Relaxed structures: W3S2Se4

A uniaxial stress strained W3S2Se4 along [11-20]. Positive strain is tensile. The atoms and the rest of the lattice relaxed, so that the only stress is the imposed one.

W3S2Se4 (P3m1), unstable to distortion according to a learned potential, relaxed in HSE06+D3 (VASP):
{"group": "P3m1", "cell": {"a": 3.223, "c": 19.981}, "sites": [["S", "1b", "1/3", "2/3", 0.2696], ["S", "1b", "1/3", "2/3", 0.4228], ["Se", "1a", 0, 0, 0.5836], ["Se", "1a", 0, 0, 0.7517], ["Se", "1b", "1/3", "2/3", 0.0821], ["Se", "1b", "1/3", "2/3", 0.914], ["W", "1a", 0, 0, 0.3462], ["W", "1a", 0, 0, 0.998], ["W", "1b", "1/3", "2/3", 0.6677]]}

W3S2Se4 (P3m1), unstable to distortion according to a learned potential, relaxed in r2SCAN+D3(BJ) (VASP):
{"group": "P3m1", "cell": {"a": 3.253, "c": 19.858}, "sites": [["S", "1b", "1/3", "2/3", 0.2696], ["S", "1b", "1/3", "2/3", 0.4241], ["Se", "1a", 0, 0, 0.5822], ["Se", "1a", 0, 0, 0.7517], ["Se", "1b", "1/3", "2/3", 0.0829], ["Se", "1b", "1/3", "2/3", 0.9134], ["W", "1a", 0, 0, 0.3468], ["W", "1a", 0, 0, 0.9982], ["W", "1b", "1/3", "2/3", 0.6669]]}

W3S2Se4 (P3m1), unstable to distortion according to a learned potential, relaxed in r2SCAN+rVV10 (VASP):
{"group": "P3m1", "cell": {"a": 3.251, "c": 20.019}, "sites": [["S", "1b", "1/3", "2/3", 0.2705], ["S", "1b", "1/3", "2/3", 0.4238], ["Se", "1a", 0, 0, 0.5828], ["Se", "1a", 0, 0, 0.7508], ["Se", "1b", "1/3", "2/3", 0.082], ["Se", "1b", "1/3", "2/3", 0.9139], ["W", "1a", 0, 0, 0.3471], ["W", "1a", 0, 0, 0.998], ["W", "1b", "1/3", "2/3", 0.6668]]}

W3S2Se4 (P3m1), +0.5% uniaxial strain along [11-20], relaxed in HSE06+D3 (VASP):
{"group": "Cm", "cell": {"a": 5.578, "b": 3.239, "c": 19.97, "beta": 90.01}, "sites": [["S", "2a", 0.3338, 0, 0.2696], ["S", "2a", 0.3339, 0, 0.4227], ["Se", "2a", 0.3338, 0, 0.914], ["Se", "2a", 0.3338, 0, 0.082], ["Se", "2a", 0.4991, 0.5, 0.5838], ["Se", "2a", 0.4991, 0.5, 0.7517], ["W", "2a", 0.0001, 0, 0.998], ["W", "2a", 0.0002, 0, 0.3461], ["W", "2a", 0.3328, 0, 0.6677]]}

W3S2Se4 (P3m1), +0.5% uniaxial strain along [11-20], relaxed in rev-vdW-DF2 (VASP):
{"group": "Cm", "cell": {"a": 5.632, "b": 3.271, "c": 19.896, "beta": 90.0}, "sites": [["S", "2a", 0.3336, 0, 0.2696], ["S", "2a", 0.3336, 0, 0.4251], ["Se", "2a", 0.3336, 0, 0.0833], ["Se", "2a", 0.3336, 0, 0.9121], ["Se", "2a", 0.4995, 0.5, 0.5813], ["Se", "2a", 0.4995, 0.5, 0.7524], ["W", "2a", 0.3333, 0, 0.6669], ["W", "2a", 0.4999, 0.5, 0.9977], ["W", "2a", 0.5, 0.5, 0.3473]]}

W3S2Se4 (P3m1), +0.5% uniaxial strain along [11-20], relaxed in r2SCAN+D3(BJ) (VASP):
{"group": "Cm", "cell": {"a": 5.628, "b": 3.269, "c": 19.852, "beta": 90.0}, "sites": [["S", "2a", 0.3338, 0, 0.424], ["S", "2a", 0.3338, 0, 0.2697], ["Se", "2a", 0.3338, 0, 0.9134], ["Se", "2a", 0.3338, 0, 0.0827], ["Se", "2a", 0.4992, 0.5, 0.5823], ["Se", "2a", 0.4992, 0.5, 0.7516], ["W", "2a", 0.0001, 0, 0.9981], ["W", "2a", 0.0002, 0, 0.3468], ["W", "2a", 0.3329, 0, 0.667]]}

W3S2Se4 (P3m1), +0.5% uniaxial strain along [11-20], relaxed in r2SCAN+rVV10 (VASP):
{"group": "Cm", "cell": {"a": 5.625, "b": 3.268, "c": 20.01, "beta": 90.0}, "sites": [["S", "2a", 0.3338, 0, 0.5762], ["S", "2a", 0.3338, 0, 0.7294], ["Se", "2a", 0.3337, 0, 0.9181], ["Se", "2a", 0.3337, 0, 0.086], ["Se", "2a", 0.4993, 0.5, 0.2493], ["Se", "2a", 0.4993, 0.5, 0.4172], ["W", "2a", 0.0002, 0, 0.6528], ["W", "2a", 0.333, 0, 0.3332], ["W", "2a", 0.5, 0.5, 0.002]]}

W3S2Se4 (P3m1), +1% uniaxial strain along [11-20], relaxed in HSE06+D3 (VASP):
{"group": "Cm", "cell": {"a": 5.572, "b": 3.255, "c": 19.956, "beta": 90.01}, "sites": [["S", "2a", 0.3343, 0, 0.5774], ["S", "2a", 0.3343, 0, 0.7303], ["Se", "2a", 0.3339, 0, 0.9181], ["Se", "2a", 0.3339, 0, 0.0859], ["Se", "2a", 0.4986, 0.5, 0.2484], ["Se", "2a", 0.4987, 0.5, 0.4162], ["W", "2a", 0.0004, 0, 0.6539], ["W", "2a", 0.3328, 0, 0.3323], ["W", "2a", 0.4998, 0.5, 0.002]]}

W3S2Se4 (P3m1), +1% uniaxial strain along [11-20], relaxed in rev-vdW-DF2 (VASP):
{"group": "Cm", "cell": {"a": 5.627, "b": 3.287, "c": 19.882, "beta": 90.0}, "sites": [["S", "2a", 0.3339, 0, 0.2697], ["S", "2a", 0.3339, 0, 0.4251], ["Se", "2a", 0.3338, 0, 0.0832], ["Se", "2a", 0.3338, 0, 0.9122], ["Se", "2a", 0.4991, 0.5, 0.5814], ["Se", "2a", 0.4991, 0.5, 0.7524], ["W", "2a", 0.3333, 0, 0.6669], ["W", "2a", 0.4997, 0.5, 0.9977], ["W", "2a", 0.4999, 0.5, 0.3473]]}

W3S2Se4 (P3m1), +1% uniaxial strain along [11-20], relaxed in r2SCAN+D3(BJ) (VASP):
{"group": "Cm", "cell": {"a": 5.622, "b": 3.285, "c": 19.839, "beta": 90.01}, "sites": [["S", "2a", 0.3343, 0, 0.576], ["S", "2a", 0.3344, 0, 0.7302], ["Se", "2a", 0.3337, 0, 0.9174], ["Se", "2a", 0.3339, 0, 0.0866], ["Se", "2a", 0.4987, 0.5, 0.2484], ["Se", "2a", 0.4988, 0.5, 0.4176], ["W", "2a", 0.0004, 0, 0.6531], ["W", "2a", 0.3329, 0, 0.333], ["W", "2a", 0.4997, 0.5, 0.002]]}

W3S2Se4 (P3m1), +1% uniaxial strain along [11-20], relaxed in r2SCAN+rVV10 (VASP):
{"group": "Cm", "cell": {"a": 5.619, "b": 3.284, "c": 19.986, "beta": 90.02}, "sites": [["S", "2a", 0.3343, 0, 0.5762], ["S", "2a", 0.3345, 0, 0.7293], ["Se", "2a", 0.3335, 0, 0.9182], ["Se", "2a", 0.3337, 0, 0.0861], ["Se", "2a", 0.4988, 0.5, 0.2492], ["Se", "2a", 0.499, 0.5, 0.4171], ["W", "2a", 0.0004, 0, 0.6528], ["W", "2a", 0.333, 0, 0.3332], ["W", "2a", 0.4995, 0.5, 0.0022]]}

W3S2Se4 (P3m1), +1.5% uniaxial strain along [11-20], relaxed in HSE06+D3 (VASP):
{"group": "Cm", "cell": {"a": 5.566, "b": 3.271, "c": 19.938, "beta": 90.0}, "sites": [["S", "2a", 0.3348, 0, 0.5773], ["S", "2a", 0.3348, 0, 0.7302], ["Se", "2a", 0.3343, 0, 0.9181], ["Se", "2a", 0.3343, 0, 0.0859], ["Se", "2a", 0.4979, 0.5, 0.2484], ["Se", "2a", 0.4979, 0.5, 0.4162], ["W", "2a", 0.0005, 0, 0.6538], ["W", "2a", 0.3324, 0, 0.3323], ["W", "2a", 0.4998, 0.5, 0.002]]}

W3S2Se4 (P3m1), +1.5% uniaxial strain along [11-20], relaxed in rev-vdW-DF2 (VASP):
{"group": "Cm", "cell": {"a": 5.621, "b": 3.304, "c": 19.869, "beta": 90.0}, "sites": [["S", "2a", 0.3342, 0, 0.2698], ["S", "2a", 0.3342, 0, 0.425], ["Se", "2a", 0.3342, 0, 0.083], ["Se", "2a", 0.3342, 0, 0.9122], ["Se", "2a", 0.4986, 0.5, 0.5815], ["Se", "2a", 0.4986, 0.5, 0.7523], ["W", "2a", 0.3332, 0, 0.6669], ["W", "2a", 0.4996, 0.5, 0.9976], ["W", "2a", 0.4999, 0.5, 0.3474]]}

W3S2Se4 (P3m1), +1.5% uniaxial strain along [11-20], relaxed in r2SCAN+D3(BJ) (VASP):
{"group": "Cm", "cell": {"a": 5.616, "b": 3.302, "c": 19.824, "beta": 90.01}, "sites": [["S", "2a", 0.3346, 0, 0.576], ["S", "2a", 0.3348, 0, 0.7301], ["Se", "2a", 0.3342, 0, 0.9175], ["Se", "2a", 0.3343, 0, 0.0865], ["Se", "2a", 0.498, 0.5, 0.2485], ["Se", "2a", 0.4981, 0.5, 0.4175], ["W", "2a", 0.0005, 0, 0.6531], ["W", "2a", 0.3326, 0, 0.333], ["W", "2a", 0.4997, 0.5, 0.002]]}

W3S2Se4 (P3m1), +1.5% uniaxial strain along [11-20], relaxed in r2SCAN+rVV10 (VASP):
{"group": "Cm", "cell": {"a": 5.613, "b": 3.3, "c": 19.971, "beta": 90.02}, "sites": [["S", "2a", 0.3347, 0, 0.5762], ["S", "2a", 0.335, 0, 0.7292], ["Se", "2a", 0.3339, 0, 0.9183], ["Se", "2a", 0.3341, 0, 0.0861], ["Se", "2a", 0.498, 0.5, 0.2493], ["Se", "2a", 0.4983, 0.5, 0.417], ["W", "2a", 0.0006, 0, 0.6527], ["W", "2a", 0.3327, 0, 0.3332], ["W", "2a", 0.4994, 0.5, 0.0022]]}

W3S2Se4 (P3m1), +1.5% uniaxial strain along [11-20], other dimensions held, relaxed in HSE06+D3 (VASP):
{"group": "Cm", "cell": {"a": 5.582, "b": 3.271, "c": 19.972, "beta": 90.0}, "sites": [["S", "2a", 0.3345, 0, 0.4225], ["S", "2a", 0.3345, 0, 0.27], ["Se", "2a", 0.3342, 0, 0.0816], ["Se", "2a", 0.3342, 0, 0.9143], ["Se", "2a", 0.4982, 0.5, 0.5841], ["Se", "2a", 0.4982, 0.5, 0.7514], ["W", "2a", 0.0004, 0, 0.3462], ["W", "2a", 0.3326, 0, 0.6677], ["W", "2a", 0.4999, 0.5, 0.9979]]}

W3S2Se4 (P3m1), +1.5% uniaxial strain along [11-20], other dimensions held, relaxed in rev-vdW-DF2 (VASP):
{"group": "Cm", "cell": {"a": 5.638, "b": 3.304, "c": 19.909, "beta": 90.0}, "sites": [["S", "2a", 0.334, 0, 0.2701], ["S", "2a", 0.334, 0, 0.4249], ["Se", "2a", 0.334, 0, 0.0827], ["Se", "2a", 0.334, 0, 0.9123], ["Se", "2a", 0.4989, 0.5, 0.5817], ["Se", "2a", 0.4989, 0.5, 0.7521], ["W", "2a", 0.3333, 0, 0.6669], ["W", "2a", 0.4996, 0.5, 0.9975], ["W", "2a", 0.4999, 0.5, 0.3475]]}

W3S2Se4 (P3m1), +1.5% uniaxial strain along [11-20], other dimensions held, relaxed in r2SCAN+D3(BJ) (VASP):
{"group": "Cm", "cell": {"a": 5.634, "b": 3.302, "c": 19.865, "beta": 90.0}, "sites": [["S", "2a", 0.3344, 0, 0.4239], ["S", "2a", 0.3344, 0, 0.2702], ["Se", "2a", 0.3342, 0, 0.9136], ["Se", "2a", 0.3342, 0, 0.0822], ["Se", "2a", 0.4984, 0.5, 0.5827], ["Se", "2a", 0.4984, 0.5, 0.7512], ["W", "2a", 0.0003, 0, 0.347], ["W", "2a", 0.3327, 0, 0.667], ["W", "2a", 0.4999, 0.5, 0.9979]]}

W3S2Se4 (P3m1), +1.5% uniaxial strain along [11-20], other dimensions held, relaxed in r2SCAN+rVV10 (VASP):
{"group": "Cm", "cell": {"a": 5.631, "b": 3.3, "c": 20.013, "beta": 90.0}, "sites": [["S", "2a", 0.3345, 0, 0.4237], ["S", "2a", 0.3345, 0, 0.2711], ["Se", "2a", 0.3339, 0, 0.0813], ["Se", "2a", 0.3339, 0, 0.9141], ["Se", "2a", 0.4985, 0.5, 0.7504], ["Se", "2a", 0.4985, 0.5, 0.5832], ["W", "2a", 0.0004, 0, 0.3474], ["W", "2a", 0.3328, 0, 0.6668], ["W", "2a", 0.4996, 0.5, 0.9977]]}
